Relaxed structures: MgAg

In MgAg, every Ag atom was replaced by Rh or Au. Each began in the structure of MgAg, and the atoms and the lattice relaxed within its symmetry.

MgAg (Pm-3m), relaxed in PBE (Quantum ESPRESSO):
{"group": "Pm-3m", "cell": {"a": 3.324}, "sites": [["Ag", "1a", 0, 0, 0], ["Mg", "1b", 0.5, 0.5, 0.5]]}

MgAg (Pm-3m), relaxed in SCAN (GPAW):
{"group": "Pm-3m", "cell": {"a": 3.282}, "sites": [["Ag", "1a", 0, 0, 0], ["Mg", "1b", 0.5, 0.5, 0.5]]}

MgRh (Pm-3m), relaxed in r2SCAN (VASP):
{"group": "Pm-3m", "cell": {"a": 3.088}, "sites": [["Mg", "1b", 0.5, 0.5, 0.5], ["Rh", "1a", 0, 0, 0]]}

MgAu (Pm-3m), relaxed in SCAN (GPAW):
{"group": "Pm-3m", "cell": {"a": 3.246}, "sites": [["Au", "1a", 0, 0, 0], ["Mg", "1b", 0.5, 0.5, 0.5]]}

MgRh (Pm-3m), held on the lattice of MgAg, relaxed in r2SCAN (VASP):
{"group": "Pm-3m", "cell": {"a": 3.3}, "sites": [["Mg", "1b", 0.5, 0.5, 0.5], ["Rh", "1a", 0, 0, 0]]}

MgRh (Pm-3m), held on the lattice of MgAg, relaxed in PBE (Quantum ESPRESSO):
{"group": "Pm-3m", "cell": {"a": 3.324}, "sites": [["Mg", "1b", 0.5, 0.5, 0.5], ["Rh", "1a", 0, 0, 0]]}

MgRh (Pm-3m), held on the lattice of MgAg, relaxed in SCAN (GPAW):
{"group": "Pm-3m", "cell": {"a": 3.282}, "sites": [["Mg", "1b", 0.5, 0.5, 0.5], ["Rh", "1a", 0, 0, 0]]}
